Crystal record: K2ZrCu2S4 (C2/m)

K2ZrCu2S4 was built from K2ThCu2S4 (C2/m) by replacing Th by Zr.

How was it computed?
VASP relaxed the cell in HSE06, with PBE PAW potentials (S, K_sv, Cu, Zr_sv), a 500 eV cutoff, Gaussian smearing of 0.02 eV, 25% exact exchange screened at 0.2 1/Å, and energies, forces and stresses corrected to twice the k-points along each axis by r2SCAN's change. A copy was also relaxed with r2SCAN (VASP) and the machine-learned potential PET-OMat-S.

Computing times, on virtual CPUs of a shared Intel Xeon server
Method | k-points | One run
HSE06 (VASP) | 3×3×2 | 6.5 min on 16 CPUs
r2SCAN (VASP) | 7×7×4 | 3.7 min on 8 CPUs
PET-OMat-S | n/a | under 1 s on 1 CPU
One run is the wall time to compute the 9-atom cell from scratch, at fixed geometry with those k-points, plus any analysis of its bands, orbitals and charges, which differs between methods. Semilocal runs correct the energies, forces and stresses of HSE06 (VASP) for a coarse k-mesh, and a single run's time leaves them out.

The formation energy's elemental references include the S8 molecule. The HSE06 k-mesh is coarse, which can put its gap about 0.1 eV off.

Where are the atoms?
The crystal is monoclinic (C2/m). Its primitive cell in extended XYZ format, in Å:
9
Lattice="0 -3.8182 0 -6.9861 1.9091 -0.0199 2.4644 0 -7.0676" pbc="T T T"
S -2.252 -1.909 -5.836
S -2.27 0 -1.251
S 1.686 -1.909 -5.471
S -6.208 0 -1.617
K -3.995 -1.909 -3.091
K -0.526 0 -3.996
Cu -0.067 -1.909 -6.981
Cu -4.455 0 -0.106
Zr 0 0 0

Zr has 6 S at 2.59 to 2.61 Å.

What is known of its stability?
At 0 K, PET-OMat-S finds no imaginary vibration in a supercell of 18 atoms.

What does the calculation predict?
Property | HSE06 | r2SCAN | PET-OMat-S
Band gap (eV) | 0.93 | 0.13 | n/a
Formation energy (eV/atom) | −1.240 | −1.306 | −1.110
Volume per atom (Å³) | 20.97 | 20.74 | 21.01
Bulk modulus (GPa) | n/a | n/a | 46

In HSE06 the gap is direct; the valence edge is mainly S p and Cu d; the conduction edge is mainly Zr d.